Ta2VMn (P2/m)

The starting structure is that of TaMo (Cmmm), with Mo replaced by equal parts of V and Mn in one ordered arrangement.

Method
The geometry is from PBE (VASP, 500 eV cutoff) under symmetry constraints. Values from the machine-learned potential MACE-MPA-0 and LDA (GPAW) follow a separate relaxation.

Computing times, on virtual CPUs of a shared server
Method | k-points | One run
PBE (VASP) | 13×8×7 | not given
LDA (GPAW) | 13×8×7 | 3.2 min on 2 CPUs
SCAN (VASP) | 13×8×7 | not given
MACE-MPA-0 | n/a | under 1 s on 1 CPU
One run is the wall time to compute the 4-atom cell from scratch, at fixed geometry with those k-points, plus any analysis of its bands, orbitals and charges, which differs between methods.

The density of states is a broadened average over interpolated bands, and can be 20% or more from the value at the Fermi level itself. The properties listed below are for a state with no moment on Mn. The formation energy's elemental references include antiferromagnetic fcc Mn. The Fermi velocity is from interpolated bands, which at times puts it 10 to 20% too low. The k-mesh alone can make changes of about 3% in the density of states, so its trend here is hardly resolved.

Structure
The crystal is monoclinic, P2/m (No. 10), with a = 2.830 Å, b = 4.204 Å, c = 5.217 Å, β = 100.2°. Its sites are V 1a (0, 0, 0); Mn 1g (1/2, 0, 1/2); Ta 2n (0.740, 1/2, 0.254).

Properties
Formation energy (eV/atom): PBE gives 0.032, MACE-MPA-0 gives 0.036, LDA gives 0.028
Volume per atom (Å³): PBE gives 15.27, MACE-MPA-0 gives 15.34, LDA gives 14.32
Bulk modulus (GPa): PBE gives 202, MACE-MPA-0 gives 220
Density of states at E_F (states/eV per atom): PBE gives 1.00, LDA gives 0.90
Shear modulus (GPa): PBE gives 74, MACE-MPA-0 gives 79
Debye temperature from elasticity (K): PBE gives 325, MACE-MPA-0 gives 336
Highest phonon at Γ (cm⁻¹): PBE gives 260, MACE-MPA-0 gives 227
Mean Fermi velocity (10⁵ m/s): PBE gives 3.7, LDA gives 4.1

It has no band gap in PBE, and the states at the Fermi level are mainly V d, Mn d and Ta d.

Stability
At 0 K, PBE finds no imaginary vibration at the zone centre. In PBE it is unstable against its elements.